Relaxed structures: SrAg2ZrSn2

Biaxial strain was applied to SrAg2ZrSn2 in the (0001) plane. Positive strain is tensile. Indices refer to the conventional cell of the ordered crystal (R3m). On the cubic axes of the simpler crystal in which Sr and Zr aren't told apart, (0001) is of the type {111}. The atoms and the rest of the lattice relaxed, so that the only stress is the imposed one.

SrAg2ZrSn2 (R3m), -1.6% biaxial strain in the (0001) plane, relaxed in PBEsol (ABINIT):
{"group": "R3m", "cell": {"a": 4.558, "c": 24.541}, "sites": [["Ag", "3a", 0, 0, 0.1359], ["Ag", "3a", 0, 0, 0.6207], ["Sn", "3a", 0, 0, 0.508], ["Sn", "3a", 0, 0, 0.9921], ["Sr", "3a", 0, 0, 0.7458], ["Zr", "3a", 0, 0, 0.2476]]}

SrAg2ZrSn2 (R3m), -0.8% biaxial strain in the (0001) plane, relaxed in PBEsol (ABINIT):
{"group": "R3m", "cell": {"a": 4.595, "c": 24.301}, "sites": [["Ag", "3a", 0, 0, 0.1352], ["Ag", "3a", 0, 0, 0.6206], ["Sn", "3a", 0, 0, 0.5073], ["Sn", "3a", 0, 0, 0.9925], ["Sr", "3a", 0, 0, 0.7463], ["Zr", "3a", 0, 0, 0.248]]}

SrAg2ZrSn2 (R3m), +0.8% biaxial strain in the (0001) plane, relaxed in PBEsol (ABINIT):
{"group": "R3m", "cell": {"a": 4.669, "c": 23.879}, "sites": [["Ag", "3a", 0, 0, 0.1341], ["Ag", "3a", 0, 0, 0.6206], ["Sn", "3a", 0, 0, 0.5061], ["Sn", "3a", 0, 0, 0.9929], ["Sr", "3a", 0, 0, 0.7475], ["Zr", "3a", 0, 0, 0.2488]]}

SrAg2ZrSn2 (R3m), +1.6% biaxial strain in the (0001) plane, relaxed in PBEsol (ABINIT):
{"group": "R3m", "cell": {"a": 4.706, "c": 23.679}, "sites": [["Ag", "3a", 0, 0, 0.1335], ["Ag", "3a", 0, 0, 0.6205], ["Sn", "3a", 0, 0, 0.5055], ["Sn", "3a", 0, 0, 0.9931], ["Sr", "3a", 0, 0, 0.7482], ["Zr", "3a", 0, 0, 0.2492]]}

SrAg2ZrSn2 (R3m), +1.6% biaxial strain in the (0001) plane, other dimensions held, relaxed in PBEsol (ABINIT):
{"group": "R3m", "cell": {"a": 4.706, "c": 24.094}, "sites": [["Ag", "3a", 0, 0, 0.1352], ["Ag", "3a", 0, 0, 0.6202], ["Sn", "3a", 0, 0, 0.5063], ["Sn", "3a", 0, 0, 0.992], ["Sr", "3a", 0, 0, 0.7475], ["Zr", "3a", 0, 0, 0.249]]}
